Relaxed structures: VSSe

In a sheet of VSSe, a fraction x of the V atoms was replaced by Nb. Every composition used one cell of 12 atoms with 4 of these sites, and the atoms and the in-plane lattice relaxed.

A sheet of VSSe, spin-polarized, relaxed in PBE (GPAW):
12
Lattice="6.5662 0 0 -3.2831 5.6865 0 0 0 16.0465" pbc="T T F"
Se 1.642 0.948 6.503
Se 4.925 0.948 6.503
Se 0 3.791 6.503
Se 3.283 3.791 6.503
V 0 0 8.146
V 3.283 0 8.146
V -1.642 2.843 8.146
V 1.642 2.843 8.146
S 0 1.896 9.541
S 3.283 1.896 9.541
S -1.642 4.739 9.541
S 1.642 4.739 9.541

A sheet of NbV3S4Se4, spin-polarized, relaxed in PBE (GPAW):
12
Lattice="6.6684 0 0 -3.3342 5.775 0 0 0 16.0983" pbc="T T F"
Se 1.707 0.986 6.495
Se 4.961 0.986 6.495
Se 3.334 3.804 6.495
Se 0 3.85 6.553
Nb 0 0 8.195
V 3.334 0.013 8.16
V 1.678 2.881 8.16
V 4.99 2.881 8.16
S 3.334 1.925 9.544
S 0 1.988 9.595
S -1.613 4.781 9.595
S 1.613 4.781 9.595

A sheet of NbVS2Se2, spin-polarized, relaxed in PBE (GPAW):
12
Lattice="6.7559 -0.0016 0 -3.3793 5.8499 0 0 0 16.1301" pbc="T T F"
Se 1.725 0.953 6.483
Se 5.028 0.996 6.532
Se -0.04 3.922 6.532
Se 3.414 3.877 6.483
V 3.373 0.002 8.167
Nb 1.697 2.919 8.2
V 5.061 2.926 8.167
Nb -3.37 5.845 8.2
S 3.427 1.92 9.592
S -0.052 1.979 9.646
S -1.641 4.846 9.592
S 1.636 4.904 9.646

A sheet of Nb3VS4Se4, spin-polarized, relaxed in PBE (GPAW):
12
Lattice="6.8209 0 0 -3.4104 5.907 0 0 0 16.1619" pbc="T T F"
Se 1.705 1.024 6.516
Se 5.116 0.985 6.469
Se 0.034 3.918 6.516
Se 3.376 3.918 6.516
Nb 3.419 0.005 8.204
Nb 6.812 0.005 8.204
Nb 5.116 2.943 8.204
V 1.705 2.954 8.176
S 0.048 1.997 9.644
S 3.363 1.997 9.644
S 1.705 4.867 9.644
S -1.705 4.923 9.701
